Crystal record: Ba4Te3Se (Im-3m)

This crystal was built from BaTe (Pm-3m) by replacing 25% of the Te by Se in an ordered pattern.

Method
Structure relaxed by HSE06 in the program VASP. Relaxed separately: r2SCAN (VASP) and the machine-learned potential PET-OMAD-S.

Computing times, on virtual CPUs of a shared Intel Xeon server
Method | k-points | One run
HSE06 (VASP) | 3×3×3 | not given
r2SCAN (VASP) | 5×5×5 | not given
MS2 (GPAW) | 5×5×5 | 3.2 min on 2 CPUs
MS-PBEl (VASP) | 5×5×5 | not given
PBEsol0 (VASP) | 3×3×3 | not given
PET-OMAD-S | n/a | under 1 s on 1 CPU
One run is the wall time to compute the 8-atom cell from scratch, at fixed geometry with those k-points, plus any analysis of its bands, orbitals and charges, which differs between methods. Semilocal runs correct the energies, forces and stresses of HSE06 (VASP) for a coarse k-mesh, and a single run's time leaves them out.

A machine-learned potential finds that this structure, once disturbed, distorts and gains at least 182 meV per atom. Spin-orbit coupling is left out of the properties listed below, though the crystal holds Te.

Properties
Band gap (eV): HSE06 gives 1.59, r2SCAN gives 1.27
Formation energy (eV/atom): HSE06 gives −1.912, r2SCAN gives −1.990, PET-OMAD-S gives −1.657
Volume per atom (Å³): HSE06 gives 36.17, r2SCAN gives 36.60, PET-OMAD-S gives 34.99
Bulk modulus (GPa): PET-OMAD-S gives 35
Harmonic-mean electron mass (m_e): r2SCAN gives 0.306
Harmonic-mean hole mass (m_e): r2SCAN gives 0.31

In HSE06 the gap is direct in this ordered cell; the valence edge is mainly Te p; the conduction edge is mainly Ba d. Local-orbital LDA in the program PySCF disagrees on the band gap, giving 0.55 eV. The hybrid PBEsol0 in the program VASP disagrees on the band gap, giving 2.15 eV.

Stability
At 0 K, PBEsol in the program VASP finds it unstable, with imaginary vibration at the zone centre (down to 38i cm⁻¹).

Structure
The crystal is cubic (Im-3m). Its primitive cell in extended XYZ format, in Å:
8
Lattice="4.1665 4.1665 4.1665 -4.1665 4.1665 -4.1665 -4.1665 4.1665 4.1665" pbc="T T T"
Se 2.083 2.083 2.083
Te -2.083 6.25 2.083
Te -2.083 2.083 2.083
Te -2.083 2.083 -2.083
Ba 0 0 0
Ba -4.167 4.167 0
Ba 0 4.167 4.167
Ba 0 4.167 0